Relaxed structures: ZnSiN2

In ZnSiN2, a fraction x of the Si atoms was replaced by Ge. Every composition used one cell of 16 atoms with 4 of these sites, and the atoms and the lattice relaxed.

Zn4SiGe3N8 (P1), relaxed in r2SCAN:
16
Lattice="5.3922 -0.0062 -0.0005 -0.0074 6.3831 0.0035 -0.0005 0.0028 5.1447" pbc="T T T"
Ge 0.41 4.018 0.009
N 3.039 5.688 1.749
N 0.363 3.905 1.863
N 0.523 0.882 2.029
N 3.215 2.297 2.033
Ge 2.291 0.775 2.572
Ge 4.985 2.385 2.58
Zn 2.261 4.008 2.577
Zn 4.903 5.577 2.577
N 2.38 0.628 4.433
N 5.055 2.483 4.434
N 2.194 4.167 4.619
N 4.767 5.474 4.615
Zn 0.45 0.771 5.143
Zn 3.138 2.398 5.14
Si 3.097 5.586 5.145
